Relaxed structures: HfZr2O6

In HfZr2O6, every Zr atom was replaced by Ti, Nb or Sn. Each began in the structure of HfZr2O6, and the atoms and the lattice relaxed within its symmetry.

HfTi2O6 (P-3m1), held on the lattice of HfZr2O6, relaxed in PBEsol (VASP):
{"group": "P-3m1", "cell": {"a": 3.572, "c": 8.75}, "sites": [["Hf", "1b", 0, 0, 0.5], ["O", "2c", 0, 0, 0.2342], ["O", "2d", "1/3", "2/3", 0.4101], ["O", "2d", "1/3", "2/3", 0.9243], ["Ti", "2d", "1/3", "2/3", 0.1545]]}
